Trigonal ZrHf2C2Si from first principles

ZrHf2C2Si was built from ZrTa2C2Si (P3m1; itself made from TaC by substitution) by replacing Ta by Hf.

PBEsol: plane-wave DFT (VASP), gave the structure
SevenNet-0: machine-learned potential, relaxed for itself
PBE: plane-wave DFT (GPAW), relaxed for itself

Computing times, on virtual CPUs of a shared server
Method | k-points | One run
PBEsol (VASP) | 12×12×4 | not given
PBE (GPAW) | 12×12×4 | 2.9 min on 2 CPUs
MS2 (GPAW) | 12×12×4 | 7.6 min on 2 CPUs
SevenNet-0 | n/a | under 1 s on 1 CPU
One run is the wall time to compute the 6-atom cell from scratch, at fixed geometry with those k-points, plus any analysis of its bands, orbitals and charges, which differs between methods.

A machine-learned potential finds that this structure, once disturbed, distorts and gains at least 10 meV per atom. The density of states is a broadened average over interpolated bands, and can be 20% or more from the value at the Fermi level itself. The formation energy's elemental references include diamond-cubic C.

Property | Method and value
Formation energy (eV/atom) | PBEsol gives −0.898, SevenNet-0 gives −0.891, PBE gives −0.855
Volume per atom (Å³) | PBEsol gives 14.43, SevenNet-0 gives 14.88, PBE gives 14.87
Bulk modulus (GPa) | SevenNet-0 gives 178
Density of states at E_F (states/eV per atom) | PBEsol gives 0.26, PBE gives 0.27

It has no band gap in PBEsol, and the states at the Fermi level are mainly Hf d and Zr d.

At 0 K, SevenNet-0 finds it unstable, with imaginary vibration in a supercell of 24 atoms (down to 128i cm⁻¹).

The crystal is trigonal (P3m1). Its primitive cell in fractional coordinates:
a, b, c = 3.283, 3.283, 9.276 Å; α, β, γ = 90°, 90°, 120°
C 0.3333 0.6667 0.852
C 0.6667 0.3333 0.1443
Si 0 0 0.5024
Zr 0.3333 0.6667 0.2772
Hf 0 0 0.9996
Hf 0.6667 0.3333 0.7245